Relaxed structures from a DFT study of La on Si's site in SiC (F-43m)

They can include metastable forms, forms that only their symmetry keeps from distorting, and reference structures, such as a clean host or a free molecule. Many lattices were held, and may come from another functional.

A supercell with the defect (32 C, 1 La and 31 Si atoms, charge -1), relaxed in r2SCAN:
64
Lattice="0 8.7081 0 -8.7081 0 0 0 0 8.7081" pbc="T T T"
Si -4.354 0.002 0
La 0 0.002 0
Si -6.486 2.224 0.036
Si -4.354 4.356 0
Si 0 4.356 0
Si -2.221 6.489 0.036
C -3.259 1.088 1.086
C -5.405 3.305 1.093
C -1.086 3.261 1.086
C -3.302 5.408 1.093
C -7.622 5.451 1.086
C -5.449 7.624 1.086
C -7.393 1.317 1.315
C -1.315 7.395 1.315
Si -6.487 0.038 2.221
Si -8.672 2.223 2.221
Si -4.349 2.184 2.182
Si -6.526 4.361 2.182
Si -2.181 4.351 2.182
Si -4.359 6.529 2.182
Si -0.035 6.489 2.221
Si -2.221 8.675 2.221
C -5.405 1.095 3.303
C -1.086 1.088 3.259
C -7.615 3.305 3.303
C -3.267 3.269 3.267
C -5.441 5.443 3.267
C -1.093 5.408 3.303
C -7.622 7.624 3.259
C -3.302 7.617 3.303
Si -2.181 2.184 4.349
Si -6.526 6.529 4.349
Si -4.354 0.002 4.354
Si 0 0.002 4.354
Si -6.526 2.184 4.359
Si -4.354 4.356 4.354
Si 0 4.356 4.354
Si -2.181 6.529 4.359
C -7.622 1.088 5.449
C -3.302 1.095 5.405
C -5.441 3.269 5.441
C -1.093 3.305 5.405
C -7.614 5.408 5.405
C -3.267 5.443 5.441
C -5.405 7.617 5.405
C -1.086 7.624 5.449
Si -2.221 0.038 6.487
Si -4.359 2.184 6.526
Si -0.035 2.223 6.487
Si -6.526 4.351 6.526
Si -2.181 4.361 6.526
Si -8.672 6.489 6.487
Si -4.349 6.529 6.526
Si -6.487 8.675 6.487
C -1.315 1.317 7.393
C -7.393 7.395 7.393
C -5.449 1.088 7.622
C -7.622 3.261 7.622
C -3.302 3.305 7.615
C -5.405 5.408 7.615
C -1.086 5.451 7.622
C -3.259 7.624 7.622
Si -2.221 2.223 8.672
Si -6.487 6.489 8.672

A supercell with the defect (108 C, 1 La and 107 Si atoms, charge -1), relaxed in r2SCAN:
216
Lattice="0 13.0622 0 -13.0622 0 0 0 0 13.0622" pbc="T T T"
Si -8.711 0 0
Si -4.351 0 0
La 0 0 0
Si -10.832 2.23 0.039
Si -6.531 2.179 0
Si -8.683 4.379 0.002
Si 0 4.351 0
Si -10.883 6.531 0
Si -6.531 6.531 0
Si -2.179 6.531 0
Si -4.379 8.683 0.002
Si 0 8.711 0
Si -2.23 10.832 0.039
Si -6.531 10.883 0
C -7.619 1.091 1.091
C -3.261 1.086 1.086
C -9.74 3.322 1.096
C -5.446 3.27 1.091
C -1.086 3.26 1.086
C -11.972 5.443 1.091
C -3.27 5.446 1.091
C -7.606 5.457 1.092
C -9.792 7.616 1.091
C -5.457 7.605 1.092
C -1.091 7.619 1.091
C -3.322 9.74 1.096
C -11.977 9.802 1.086
C -7.616 9.792 1.091
C -9.802 11.976 1.086
C -5.443 11.971 1.091
C -11.737 1.325 1.325
C -1.325 11.737 1.325
Si -10.832 0.039 2.23
Si -6.531 0 2.179
Si -13.023 2.23 2.23
Si -8.695 2.189 2.189
Si -4.352 2.176 2.176
Si -10.873 4.367 2.189
Si -6.529 4.359 2.181
Si -2.176 4.352 2.176
Si -8.704 6.533 2.181
Si -4.358 6.529 2.181
Si 0 6.531 2.179
Si -10.886 8.71 2.176
Si -6.533 8.704 2.181
Si -2.189 8.695 2.189
Si -0.039 10.832 2.23
Si -8.71 10.886 2.176
Si -4.367 10.874 2.189
Si -2.23 13.024 2.23
C -9.74 1.096 3.322
C -5.446 1.091 3.27
C -1.086 1.086 3.261
C -11.966 3.322 3.322
C -7.611 3.275 3.275
C -3.266 3.266 3.266
C -5.443 5.443 3.27
C -1.091 5.446 3.27
C -9.787 5.452 3.275
C -11.971 7.616 3.27
C -7.62 7.619 3.27
C -3.275 7.61 3.275
C -1.096 9.74 3.322
C -9.796 9.796 3.266
C -5.452 9.787 3.275
C -11.977 11.976 3.261
C -7.616 11.971 3.27
C -3.322 11.966 3.322
Si -8.683 0.002 4.379
Si 0 0 4.351
Si -10.873 2.189 4.367
Si -6.529 2.181 4.358
Si -2.176 2.176 4.352
Si -13.06 4.379 4.379
Si -8.704 4.359 4.358
Si -4.354 4.355 4.354
Si -10.881 6.533 4.358
Si -6.531 6.531 4.356
Si -2.181 6.529 4.358
Si -8.708 8.708 4.354
Si -4.358 8.704 4.358
Si -0.002 8.683 4.379
Si -10.886 10.886 4.352
Si -6.533 10.881 4.358
Si -2.189 10.874 4.367
Si -4.379 13.06 4.379
C -11.972 1.091 5.443
C -3.27 1.091 5.446
C -5.443 3.27 5.443
C -1.091 3.27 5.446
C -7.617 5.445 5.445
C -3.27 5.443 5.443
C -9.793 7.619 5.443
C -5.445 7.617 5.445
C -11.971 9.792 5.446
C -7.62 9.792 5.443
C -9.792 11.971 5.446
C -1.091 11.971 5.443
C -7.606 1.092 5.457
C -9.787 3.275 5.452
C -11.97 5.457 5.457
C -1.092 7.605 5.457
C -3.275 9.787 5.452
C -5.457 11.97 5.457
Si -10.883 0 6.531
Si -6.531 0 6.531
Si -2.179 0 6.531
Si -8.704 2.181 6.533
Si -4.358 2.181 6.529
Si 0 2.179 6.531
Si -10.881 4.359 6.533
Si -6.531 4.356 6.531
Si -2.181 4.359 6.529
Si -8.706 6.531 6.531
Si -4.356 6.531 6.531
Si 0 6.531 6.531
Si -10.881 8.704 6.529
Si -6.531 8.706 6.531
Si -2.181 8.704 6.533
Si -8.704 10.881 6.529
Si -4.358 10.881 6.533
Si 0 10.883 6.531
C -9.792 1.091 7.616
C -5.457 1.092 7.606
C -1.091 1.091 7.619
C -11.971 3.27 7.616
C -7.62 3.27 7.62
C -3.275 3.275 7.611
C -9.793 5.443 7.62
C -5.445 5.445 7.617
C -1.092 5.457 7.606
C -11.97 7.605 7.606
C -7.617 7.617 7.617
C -3.27 7.619 7.62
C -9.787 9.787 7.611
C -5.443 9.792 7.62
C -1.091 9.792 7.616
C -11.972 11.971 7.619
C -7.606 11.97 7.606
C -3.27 11.971 7.616
Si -4.379 0.002 8.683
Si 0 0 8.711
Si -10.886 2.176 8.71
Si -6.533 2.181 8.704
Si -2.189 2.189 8.695
Si -8.708 4.355 8.708
Si -4.358 4.359 8.704
Si -0.002 4.379 8.683
Si -10.881 6.529 8.704
Si -6.531 6.531 8.706
Si -2.181 6.533 8.704
Si -13.06 8.683 8.683
Si -8.704 8.704 8.704
Si -4.354 8.708 8.708
Si -10.873 10.874 8.695
Si -6.529 10.881 8.704
Si -2.176 10.886 8.71
Si -8.683 13.06 8.683
C -3.322 1.096 9.74
C -1.096 3.322 9.74
C -11.966 9.74 9.74
C -9.74 11.966 9.74
C -11.977 1.086 9.802
C -7.616 1.091 9.792
C -9.796 3.266 9.796
C -5.452 3.275 9.787
C -11.971 5.446 9.792
C -7.62 5.443 9.793
C -3.275 5.452 9.787
C -9.787 7.61 9.787
C -5.443 7.619 9.793
C -1.091 7.616 9.792
C -7.611 9.787 9.787
C -3.266 9.796 9.796
C -5.446 11.971 9.792
C -1.086 11.976 9.802
Si -2.23 0.039 10.832
Si -0.039 2.23 10.832
Si -13.023 10.832 10.832
Si -10.832 13.024 10.832
Si -6.531 0 10.883
Si -8.71 2.176 10.886
Si -4.367 2.189 10.873
Si -10.886 4.352 10.886
Si -6.533 4.359 10.881
Si -2.189 4.367 10.873
Si -8.704 6.529 10.881
Si -4.358 6.533 10.881
Si 0 6.531 10.883
Si -10.873 8.695 10.873
Si -6.529 8.704 10.881
Si -2.176 8.71 10.886
Si -8.695 10.874 10.873
Si -4.352 10.886 10.886
C -1.325 1.325 11.737
C -11.737 11.737 11.737
C -9.802 1.086 11.977
C -5.443 1.091 11.972
C -11.977 3.26 11.977
C -7.616 3.27 11.971
C -3.322 3.322 11.966
C -9.792 5.446 11.971
C -1.091 5.443 11.972
C -5.457 5.457 11.97
C -11.972 7.619 11.972
C -7.606 7.605 11.97
C -3.27 7.616 11.971
C -9.74 9.74 11.966
C -5.446 9.792 11.971
C -1.086 9.802 11.977
C -7.619 11.971 11.972
C -3.261 11.976 11.977
Si -2.23 2.23 13.023
Si -10.832 10.832 13.023
Si -4.379 4.379 13.06
Si -8.683 8.683 13.06

A supercell with the defect (32 C, 1 La and 31 Si atoms, charge -1), relaxed in HSE06 with r2SCAN's correction to the forces for the k-mesh:
64
Lattice="0 8.6873 0 -8.6873 0 0 0 0 8.6873" pbc="T T T"
Si -6.467 2.215 0.032
Si -2.213 6.469 0.031
C -3.25 1.081 1.082
C -1.082 3.248 1.082
C -5.391 3.292 1.089
C -7.602 5.432 1.082
C -3.293 5.389 1.089
C -5.435 7.6 1.082
C -7.374 1.308 1.311
C -1.309 7.373 1.309
Si -6.467 0.033 2.214
Si -8.649 2.215 2.214
Si -4.336 2.175 2.173
Si -6.508 4.346 2.173
Si -2.173 4.338 2.173
Si -4.345 6.51 2.173
Si -0.031 6.469 2.213
Si -2.213 8.651 2.213
C -5.391 1.088 3.294
C -1.082 1.081 3.25
C -7.595 3.292 3.294
C -3.258 3.256 3.257
C -5.427 5.425 3.257
C -1.089 5.389 3.293
C -7.602 7.6 3.25
C -3.293 7.593 3.293
Si -6.508 2.175 4.345
Si -2.173 2.175 4.336
Si -8.684 4.342 4.34
Si -4.341 4.342 4.34
Si -6.508 6.509 4.336
Si -2.173 6.51 4.344
Si -8.684 8.686 4.341
Si -4.34 8.686 4.34
C -7.602 1.08 5.435
C -3.294 1.088 5.391
C -5.427 3.256 5.427
C -1.09 3.292 5.391
C -7.595 5.389 5.391
C -3.258 5.425 5.427
C -5.391 7.593 5.391
C -1.082 7.6 5.435
Si -2.214 0.033 6.467
Si -4.345 2.175 6.508
Si -0.032 2.215 6.467
Si -6.508 4.338 6.508
Si -2.173 4.346 6.508
Si -8.649 6.468 6.467
Si -4.336 6.509 6.508
Si -6.467 8.651 6.467
C -1.311 1.308 7.374
C -7.374 7.372 7.374
C -5.435 1.08 7.602
C -7.602 3.248 7.602
C -3.294 3.292 7.595
C -5.391 5.389 7.595
C -1.082 5.432 7.602
C -3.25 7.6 7.602
Si -2.214 2.215 8.649
Si -6.467 6.468 8.649
La -8.682 0 8.682
Si -8.684 4.342 8.684
Si -4.34 4.342 8.684
Si -4.341 8.686 8.684

A supercell with the defect (32 C, 1 La and 31 Si atoms, charge -1), relaxed in PBEsol with r2SCAN's correction to the forces for the k-mesh:
64
Lattice="0 8.7165 0 -8.7165 0 0 0 0 8.7165" pbc="T T T"
Si -6.493 2.224 0.028
Si -2.222 6.495 0.028
C -3.264 1.087 1.089
C -5.413 3.303 1.095
C -1.089 3.262 1.089
C -3.305 5.412 1.095
C -7.63 5.453 1.089
C -5.454 7.628 1.089
C -7.405 1.312 1.314
C -1.314 7.403 1.314
Si -6.493 0.03 2.222
Si -8.687 2.224 2.222
Si -4.354 2.184 2.183
Si -6.532 4.362 2.183
Si -2.183 4.356 2.183
Si -4.36 6.534 2.183
Si -0.028 6.495 2.222
Si -2.222 8.689 2.222
C -5.413 1.093 3.305
C -1.089 1.087 3.264
C -7.623 3.303 3.305
C -3.271 3.269 3.271
C -5.447 5.446 3.271
C -1.095 5.412 3.305
C -7.63 7.628 3.264
C -3.305 7.622 3.305
Si -8.716 0.001 4.357
Si -4.357 0.001 4.357
Si -6.532 2.184 4.36
Si -2.183 2.184 4.354
Si -8.716 4.359 4.357
Si -4.357 4.359 4.357
Si -6.532 6.534 4.354
Si -2.183 6.534 4.36
C -3.305 1.093 5.413
C -5.447 3.269 5.447
C -1.095 3.303 5.413
C -7.623 5.412 5.413
C -3.271 5.446 5.447
C -5.413 7.622 5.413
C -7.63 1.087 5.454
C -1.089 7.628 5.454
Si -2.222 0.03 6.493
Si -4.36 2.184 6.532
Si -0.028 2.224 6.493
Si -6.532 4.356 6.532
Si -2.183 4.362 6.532
Si -8.687 6.495 6.493
Si -4.354 6.534 6.532
Si -6.493 8.689 6.493
C -1.314 1.312 7.405
C -7.405 7.403 7.405
C -5.454 1.087 7.63
C -7.63 3.262 7.63
C -3.305 3.303 7.623
C -5.413 5.412 7.623
C -1.089 5.453 7.63
C -3.264 7.628 7.63
La -8.716 0.001 8.716
Si -4.357 0.001 8.716
Si -2.222 2.224 8.687
Si -8.716 4.359 8.716
Si -4.357 4.359 8.716
Si -6.493 6.495 8.687
